Relaxed structures: ScAl2

In ScAl2, every Al atom was replaced by Cd or Sn. Each began in the structure of ScAl2, and the atoms and the lattice relaxed within its symmetry.

ScAl2 (Fd-3m), relaxed in LDA (CP2K):
{"group": "Fd-3m", "origin": 2, "cell": {"a": 7.42}, "sites": [["Al", "16c", 0, 0, 0], ["Sc", "8b", 0.125, 0.125, 0.625]]}

ScCd2 (Fd-3m), relaxed in r2SCAN (VASP):
{"group": "Fd-3m", "origin": 2, "cell": {"a": 8.061}, "sites": [["Cd", "16c", 0, 0, 0], ["Sc", "8b", 0.125, 0.125, 0.625]]}

ScCd2 (Fd-3m), relaxed in PBEsol (VASP):
{"group": "Fd-3m", "origin": 2, "cell": {"a": 7.98}, "sites": [["Cd", "16c", 0, 0, 0], ["Sc", "8b", 0.125, 0.125, 0.625]]}

ScCd2 (Fd-3m), relaxed in LDA (CP2K):
{"group": "Fd-3m", "origin": 2, "cell": {"a": 7.912}, "sites": [["Cd", "16c", 0, 0, 0], ["Sc", "8b", 0.125, 0.125, 0.625]]}

ScSn2 (Fd-3m), unstable to distortion according to a learned potential, relaxed in PBEsol (VASP):
{"group": "Fd-3m", "origin": 2, "cell": {"a": 8.456}, "sites": [["Sc", "8b", 0.125, 0.125, 0.625], ["Sn", "16c", 0, 0, 0]]}

ScSn2 (Fd-3m), unstable to distortion according to a learned potential, relaxed in LDA (CP2K):
{"group": "Fd-3m", "origin": 2, "cell": {"a": 8.345}, "sites": [["Sc", "8b", 0.125, 0.125, 0.625], ["Sn", "16c", 0, 0, 0]]}

ScCd2 (Fd-3m), held on the lattice of ScAl2, relaxed in r2SCAN (VASP):
{"group": "Fd-3m", "origin": 2, "cell": {"a": 7.556}, "sites": [["Cd", "16c", 0, 0, 0], ["Sc", "8b", 0.125, 0.125, 0.625]]}

ScCd2 (Fd-3m), held on the lattice of ScAl2, relaxed in PBEsol (VASP):
{"group": "Fd-3m", "origin": 2, "cell": {"a": 7.53}, "sites": [["Cd", "16c", 0, 0, 0], ["Sc", "8b", 0.125, 0.125, 0.625]]}

ScCd2 (Fd-3m), held on the lattice of ScAl2, relaxed in LDA (CP2K):
{"group": "Fd-3m", "origin": 2, "cell": {"a": 7.42}, "sites": [["Cd", "16c", 0, 0, 0], ["Sc", "8b", 0.125, 0.125, 0.625]]}
